Relaxed structures: CuPbAsO4

Films of CuPbAsO4 were cut with (001) or (010) faces. Each has the bulk's composition, and bare surfaces. The in-plane lattice was held at the bulk's, and all atoms relaxed.

The (001) surface of CuPbAsO4 (P-1), 15.0 Å film, relaxed in r2SCAN:
28
Lattice="5.8489 -0.0217 0 -0.4884 4.8419 0 0 0 27.0939" pbc="T T F"
O 0.972 0.62 6.601
O 3.067 2.624 6.635
As 2.089 1.544 7.443
Pb 4.705 4.045 7.687
O 3.206 0.523 8.33
O 1.167 2.4 8.655
Cu 1.935 4.414 9.716
Cu 0.37 1.265 9.865
O 5.339 0.114 11.043
O 1.369 3.556 11.264
Pb 3.235 1.887 12.174
As 0.125 4.31 12.153
O 1.289 0.711 13.085
O 5.207 3.122 13.091
O 4.223 0.653 14.003
O 2.291 3.085 14.009
Pb 0.346 1.91 14.92
As 2.967 4.328 14.941
O 2.212 0.24 15.83
O 4.091 3.661 16.05
Cu 3.211 2.531 17.229
Cu 1.158 4.224 17.378
O 2.414 1.397 18.439
O 0.375 3.273 18.764
Pb 4.237 4.571 19.407
As 1.492 2.252 19.651
O 0.514 1.172 20.459
O 2.608 3.177 20.492

The (001) surface of CuPbAsO4 (P-1), 15.0 Å film, relaxed in PBEsol:
28
Lattice="5.8032 -0.0001 0 -0.4667 4.8508 0 0 0 27.0939" pbc="T T F"
O 1.167 0.602 6.655
O 3.221 2.679 6.761
As 2.216 1.589 7.537
Pb 4.903 4.111 7.799
O 3.308 0.618 8.524
O 1.166 2.458 8.67
Cu 1.996 4.484 9.815
Cu 0.402 1.306 9.885
O 5.299 0.179 11.041
O 1.365 3.531 11.258
Pb 3.22 1.872 12.157
As 0.139 4.327 12.168
O 1.309 0.71 13.108
O 5.147 3.152 13.093
O 4.223 0.666 14.001
O 2.258 3.108 13.986
Pb 0.347 1.945 14.937
As 2.961 4.342 14.926
O 2.202 0.287 15.836
O 4.071 3.639 16.053
Cu 3.164 2.512 17.209
Cu 1.104 4.185 17.279
O 2.401 1.36 18.424
O 0.259 3.2 18.57
Pb 4 4.558 19.295
As 1.351 2.229 19.557
O 0.346 1.139 20.333
O 2.4 3.216 20.439

The (010) surface of CuPbAsO4 (P-1), 11.4 Å film, relaxed in r2SCAN:
28
Lattice="4.8664 0.0058 0 -2.0838 7.7004 0 0 0 22.9783" pbc="T T F"
O 0.055 4.118 6.487
O 1.664 1.879 6.586
Pb -1.397 5.779 7.057
As 1.01 3.164 7.46
Cu 2.645 0.706 7.563
O 2.266 4.149 8.105
O 1.574 7.146 8.434
O 0.194 2.555 8.853
O -0.482 5.484 9.168
Cu 1.183 1.268 9.727
As 0.747 6.493 9.783
Pb 3.192 3.711 10.296
O 2.143 0.043 10.72
O 1.821 5.657 10.761
O -0.7 5.048 12.217
O 1.062 2.961 12.259
Pb 2.795 6.999 12.682
As 0.375 4.212 13.195
Cu 2.022 1.736 13.251
O 1.603 5.22 13.81
O 3.011 0.449 14.126
O -0.452 3.558 14.545
O -1.145 6.555 14.873
Cu 0.56 2.297 15.416
As 0.111 7.54 15.518
Pb 2.518 4.925 15.921
O 1.541 1.124 16.392
O 1.066 6.586 16.492

The (010) surface of CuPbAsO4 (P-1), 11.4 Å film, relaxed in PBEsol:
28
Lattice="4.8732 -0.0001 0 -2.0959 7.6213 0 0 0 22.9783" pbc="T T F"
O 0.024 4.108 6.475
O 1.611 1.842 6.579
Pb -1.405 5.782 7.086
As 0.977 3.15 7.464
Cu 2.594 0.698 7.571
O 2.25 4.13 8.112
O 1.562 7.109 8.431
O 0.157 2.537 8.872
O -0.503 5.437 9.184
Cu 1.187 1.292 9.741
As 0.735 6.451 9.798
Pb 3.165 3.653 10.289
O 2.148 0.095 10.746
O 1.82 5.616 10.783
O 1.058 2.873 12.232
O -0.71 4.973 12.196
Pb 2.819 6.937 12.69
Cu 2.019 1.676 13.238
As 0.375 4.139 13.181
O 1.613 5.152 13.795
O 3.049 0.431 14.106
O -0.452 3.481 14.547
O -1.14 6.46 14.866
Cu 0.612 2.27 15.407
As 0.133 7.44 15.515
Pb 2.515 4.807 15.892
O 1.595 1.126 16.399
O 1.086 6.481 16.504
